Ga5Sb3S (P63/mcm)

Ga5Sb3S was derived from Sc5Sb3S (P63/mcm) by replacing Sc by Ga.

We optimised the atoms and lattice with plane-wave r2SCAN in VASP, keeping the symmetry. For comparison we relaxed it with PBEsol (VASP) and the machine-learned potential PET-OMAD-S.

Computing times, on virtual CPUs of a shared Intel Xeon server
Method | k-points | One run
r2SCAN (VASP) | 4×4×5 | 3.7 min on 8 CPUs
PBEsol (VASP) | 4×4×5 | 3 min on 4 CPUs
PET-OMAD-S | n/a | under 1 s on 1 CPU
One run is the wall time to compute the 18-atom cell from scratch, at fixed geometry with those k-points, plus any analysis of its bands, orbitals and charges, which differs between methods.

A machine-learned potential finds that this structure, once disturbed, distorts and gains at least 30 meV per atom. The formation energy's elemental references include the S8 molecule. The density of states is a broadened average over interpolated bands, and can be 20% or more from the value at the Fermi level itself.

The crystal is hexagonal (P63/mcm). Its primitive cell in extended XYZ format, in Å:
18
Lattice="8.1063 0 0 -4.0532 7.0203 0 0 0 7.1074" pbc="T T T"
S 0 0 0
S 0 0 3.554
Ga 0 4.68 0
Ga 4.053 2.34 0
Ga 4.053 2.34 3.554
Ga 0 4.68 3.554
Ga 1.905 0 1.777
Ga 6.202 0 5.331
Ga 0.952 1.65 5.331
Ga 3.101 5.371 1.777
Ga -0.952 1.65 1.777
Ga -3.101 5.371 5.331
Sb 4.766 0 1.777
Sb 3.34 0 5.331
Sb 2.383 4.127 5.331
Sb 1.67 2.893 1.777
Sb -2.383 4.127 1.777
Sb -1.67 2.893 5.331

Formation energy (eV/atom): r2SCAN gives 0.068, PBEsol gives −0.004, PET-OMAD-S gives 0.015
Volume per atom (Å³): r2SCAN gives 22.47, PBEsol gives 21.48, PET-OMAD-S gives 21.64
Density of states within 0.4 eV of E_F (states/eV per atom): r2SCAN gives 0.42, PBEsol gives 0.45

It has no band gap in r2SCAN, and the states at the Fermi level are mainly Sb p and Ga p.

At 0 K, PET-OMAD-S finds it unstable, with imaginary vibration at the zone centre (down to 64i cm⁻¹). In r2SCAN it is unstable against its elements.